Relaxed structures: Sc2NiAg

In Sc2NiAg, every Sc atom was replaced by Ti, Zr or Hf. Each began in the structure of Sc2NiAg, and the atoms and the lattice relaxed within its symmetry.

Sc2NiAg (Fm-3m), relaxed in PBEsol (our DFT code):
{"group": "Fm-3m", "cell": {"a": 6.519}, "sites": [["Ag", "4b", 0, 0, 0.5], ["Ni", "4a", 0, 0, 0], ["Sc", "8c", 0.25, 0.25, 0.25]]}

Sc2NiAg (Fm-3m), relaxed in LDA (VASP):
{"group": "Fm-3m", "cell": {"a": 6.444}, "sites": [["Ag", "4b", 0, 0, 0.5], ["Ni", "4a", 0, 0, 0], ["Sc", "8c", 0.25, 0.25, 0.25]]}

Sc2NiAg (Fm-3m), relaxed in OFR2 (VASP):
{"group": "Fm-3m", "cell": {"a": 6.538}, "sites": [["Ag", "4b", 0, 0, 0.5], ["Ni", "4a", 0, 0, 0], ["Sc", "8c", 0.25, 0.25, 0.25]]}

Ti2NiAg (Fm-3m), unstable to distortion according to a learned potential, relaxed in PBEsol (our DFT code):
{"group": "Fm-3m", "cell": {"a": 6.209}, "sites": [["Ag", "4b", 0, 0, 0.5], ["Ni", "4a", 0, 0, 0], ["Ti", "8c", 0.25, 0.25, 0.25]]}

Ti2NiAg (Fm-3m), unstable to distortion according to a learned potential, relaxed in LDA (VASP):
{"group": "Fm-3m", "cell": {"a": 6.144}, "sites": [["Ag", "4b", 0, 0, 0.5], ["Ni", "4a", 0, 0, 0], ["Ti", "8c", 0.25, 0.25, 0.25]]}

Ti2NiAg (Fm-3m), unstable to distortion according to a learned potential, relaxed in OFR2 (VASP):
{"group": "Fm-3m", "cell": {"a": 6.219}, "sites": [["Ag", "4b", 0, 0, 0.5], ["Ni", "4a", 0, 0, 0], ["Ti", "8c", 0.25, 0.25, 0.25]]}

Zr2NiAg (Fm-3m), unstable to distortion according to a learned potential, relaxed in PBEsol (our DFT code):
{"group": "Fm-3m", "cell": {"a": 6.574}, "sites": [["Ag", "4b", 0, 0, 0.5], ["Ni", "4a", 0, 0, 0], ["Zr", "8c", 0.25, 0.25, 0.25]]}

Zr2NiAg (Fm-3m), unstable to distortion according to a learned potential, relaxed in LDA (VASP):
{"group": "Fm-3m", "cell": {"a": 6.517}, "sites": [["Ag", "4b", 0, 0, 0.5], ["Ni", "4a", 0, 0, 0], ["Zr", "8c", 0.25, 0.25, 0.25]]}

Zr2NiAg (Fm-3m), unstable to distortion according to a learned potential, relaxed in OFR2 (VASP):
{"group": "Fm-3m", "cell": {"a": 6.591}, "sites": [["Ag", "4b", 0, 0, 0.5], ["Ni", "4a", 0, 0, 0], ["Zr", "8c", 0.25, 0.25, 0.25]]}

Hf2NiAg (Fm-3m), unstable to distortion according to a learned potential, relaxed in PBEsol (our DFT code):
{"group": "Fm-3m", "cell": {"a": 6.519}, "sites": [["Ag", "4b", 0, 0, 0.5], ["Hf", "8c", 0.25, 0.25, 0.25], ["Ni", "4a", 0, 0, 0]]}

Hf2NiAg (Fm-3m), unstable to distortion according to a learned potential, relaxed in LDA (VASP):
{"group": "Fm-3m", "cell": {"a": 6.447}, "sites": [["Ag", "4b", 0, 0, 0.5], ["Hf", "8c", 0.25, 0.25, 0.25], ["Ni", "4a", 0, 0, 0]]}

Hf2NiAg (Fm-3m), unstable to distortion according to a learned potential, relaxed in OFR2 (VASP):
{"group": "Fm-3m", "cell": {"a": 6.514}, "sites": [["Ag", "4b", 0, 0, 0.5], ["Hf", "8c", 0.25, 0.25, 0.25], ["Ni", "4a", 0, 0, 0]]}

Ti2NiAg (Fm-3m), held on the lattice of Sc2NiAg, spin-polarized, relaxed in r2SCAN (our DFT code):
{"group": "Fm-3m", "cell": {"a": 6.576}, "sites": [["Ag", "4b", 0, 0, 0.5], ["Ni", "4a", 0, 0, 0], ["Ti", "8c", 0.25, 0.25, 0.25]]}

Ti2NiAg (Fm-3m), held on the lattice of Sc2NiAg, spin-polarized, relaxed in PBEsol (our DFT code):
{"group": "Fm-3m", "cell": {"a": 6.519}, "sites": [["Ag", "4b", 0, 0, 0.5], ["Ni", "4a", 0, 0, 0], ["Ti", "8c", 0.25, 0.25, 0.25]]}

Ti2NiAg (Fm-3m), held on the lattice of Sc2NiAg, spin-polarized, relaxed in LDA (VASP) (doubtful):
{"group": "Fm-3m", "cell": {"a": 6.445}, "sites": [["Ag", "4b", 0, 0, 0.5], ["Ni", "4a", 0, 0, 0], ["Ti", "8c", 0.25, 0.25, 0.25]]}

Ti2NiAg (Fm-3m), held on the lattice of Sc2NiAg, spin-polarized, relaxed in OFR2 (VASP):
{"group": "Fm-3m", "cell": {"a": 6.539}, "sites": [["Ag", "4b", 0, 0, 0.5], ["Ni", "4a", 0, 0, 0], ["Ti", "8c", 0.25, 0.25, 0.25]]}
